Relaxed structures: TiPtSi2

The outermost plane of Si on both faces of a (010) film of TiPtSi2 was replaced by Al or Ge. The film has 16 atoms in its cell. They relaxed, at the in-plane lattice that an earlier step gave it.

A (010) film of TiPtSi2, about 11 Å thick (on the ordered crystal's own axes), relaxed in PBEsol (Quantum ESPRESSO):
16
Lattice="5.0684 0 0 0 4.0214 0 0 0 23.1493" pbc="T T F"
Si 4.792 0 6.704
Ti 2.275 0 7.143
Si 0.839 2.011 7.743
Pt 3.548 2.011 8.206
Pt 0.354 0 9.366
Si 2.953 0 9.709
Si 1.475 2.011 10.374
Ti 4.038 2.011 11.136
Ti 1.504 0 12.013
Si 4.009 0 12.775
Si 0.419 2.011 13.44
Pt 2.888 2.011 13.783
Pt 1.014 0 14.944
Si 3.373 0 15.407
Ti 4.809 2.011 16.006
Si 2.258 2.011 16.445

A (010) film of TiPtSi2, about 11 Å thick (on the ordered crystal's own axes), with Al for the outermost Si, relaxed in PBEsol (Quantum ESPRESSO):
16
Lattice="5.0684 0 0 0 4.0214 0 0 0 22.7519" pbc="T T F"
Al 4.771 0 6.323
Ti 2.249 0 6.993
Si 0.794 2.011 7.525
Pt 3.484 2.011 7.979
Pt 0.388 0 9.19
Si 3.02 0 9.533
Si 1.501 2.011 10.157
Ti 4.066 2.011 10.935
Ti 1.532 0 11.817
Si 4.035 0 12.595
Si 0.486 2.011 13.218
Pt 2.922 2.011 13.561
Pt 0.95 0 14.772
Si 3.328 0 15.227
Ti 4.783 2.011 15.759
Al 2.237 2.011 16.429

A (010) film of TiPtSi2, about 11 Å thick (on the ordered crystal's own axes), with Ge for the outermost Si, relaxed in PBEsol (Quantum ESPRESSO):
16
Lattice="5.0684 0 0 0 4.0214 0 0 0 22.7519" pbc="T T F"
Ge 4.828 0 6.259
Ti 2.314 0 6.959
Si 0.83 2.011 7.555
Pt 3.55 2.011 8.036
Pt 0.357 0 9.153
Si 2.943 0 9.514
Si 1.441 2.011 10.182
Ti 4.01 2.011 10.943
Ti 1.476 0 11.809
Si 3.975 0 12.57
Si 0.409 2.011 13.238
Pt 2.891 2.011 13.599
Pt 1.016 0 14.716
Si 3.364 0 15.197
Ti 4.848 2.011 15.793
Ge 2.293 2.011 16.493
